Relaxed structures: SiGe

In SiGe, a fraction x of the Ge atoms was replaced by C. Every composition used one cell of 16 atoms with 8 of these sites, and the atoms and the lattice relaxed.

Si2GeC (Pm), relaxed in PBE (GPAW):
{"group": "Pm", "cell": {"a": 6.173, "b": 3.507, "c": 11.619, "beta": 90.42}, "sites": [["C", "1a", 0.695, 0, 0.3371], ["C", "1a", 0.981, 0, 0.1031], ["C", "1a", 0.9927, 0, 0.59], ["C", "1b", 0.4982, 0.5, 0.9052], ["Ge", "1a", 0.9941, 0, 0.9322], ["Ge", "1b", 0.1366, 0.5, 0.1459], ["Ge", "1b", 0.1808, 0.5, 0.3496], ["Ge", "1b", 0.853, 0.5, 0.6537], ["Si", "1a", 0.2903, 0, 0.6459], ["Si", "1a", 0.3553, 0, 0.8543], ["Si", "1a", 0.6992, 0, 0.165], ["Si", "1a", 0.9742, 0, 0.4227], ["Si", "1b", 0.4949, 0.5, 0.5799], ["Si", "1b", 0.5032, 0.5, 0.0754], ["Si", "1b", 0.5576, 0.5, 0.3842], ["Si", "1b", 0.7939, 0.5, 0.8559]]}

Si8GeC7 (Pm), unstable to distortion according to a learned potential, relaxed in PBE (GPAW):
{"group": "Pm", "cell": {"a": 5.703, "b": 3.154, "c": 10.789, "beta": 90.25}, "sites": [["C", "1a", 0.6748, 0, 0.6535], ["C", "1a", 0.9775, 0, 0.4103], ["C", "1a", 0.9998, 0, 0.0931], ["C", "1b", 0.1699, 0.5, 0.6719], ["C", "1b", 0.1757, 0.5, 0.8273], ["C", "1b", 0.4988, 0.5, 0.0919], ["C", "1b", 0.8565, 0.5, 0.3473], ["Ge", "1a", 0.0252, 0, 0.9059], ["Si", "1a", 0.0004, 0, 0.5998], ["Si", "1a", 0.2841, 0, 0.346], ["Si", "1a", 0.3276, 0, 0.1404], ["Si", "1a", 0.6684, 0, 0.8236], ["Si", "1b", 0.461, 0.5, 0.9159], ["Si", "1b", 0.4999, 0.5, 0.6121], ["Si", "1b", 0.5431, 0.5, 0.4057], ["Si", "1b", 0.8374, 0.5, 0.1552]]}

SiC (Pm), relaxed in PBE (GPAW):
{"group": "Pm", "cell": {"a": 5.605, "b": 3.019, "c": 10.436, "beta": 90.45}, "sites": [["C", "1a", 0.0116, 0, 0.0571], ["C", "1a", 0.0167, 0, 0.9034], ["C", "1a", 0.6788, 0, 0.664], ["C", "1a", 0.9717, 0, 0.4109], ["C", "1b", 0.1427, 0.5, 0.8431], ["C", "1b", 0.1617, 0.5, 0.6826], ["C", "1b", 0.5119, 0.5, 0.0942], ["C", "1b", 0.8581, 0.5, 0.3448], ["Si", "1a", 0.2736, 0, 0.3415], ["Si", "1a", 0.3266, 0, 0.1316], ["Si", "1a", 0.708, 0, 0.8382], ["Si", "1a", 0.9968, 0, 0.6046], ["Si", "1b", 0.4556, 0.5, 0.9176], ["Si", "1b", 0.4959, 0.5, 0.6219], ["Si", "1b", 0.5413, 0.5, 0.4065], ["Si", "1b", 0.8489, 0.5, 0.1378]]}
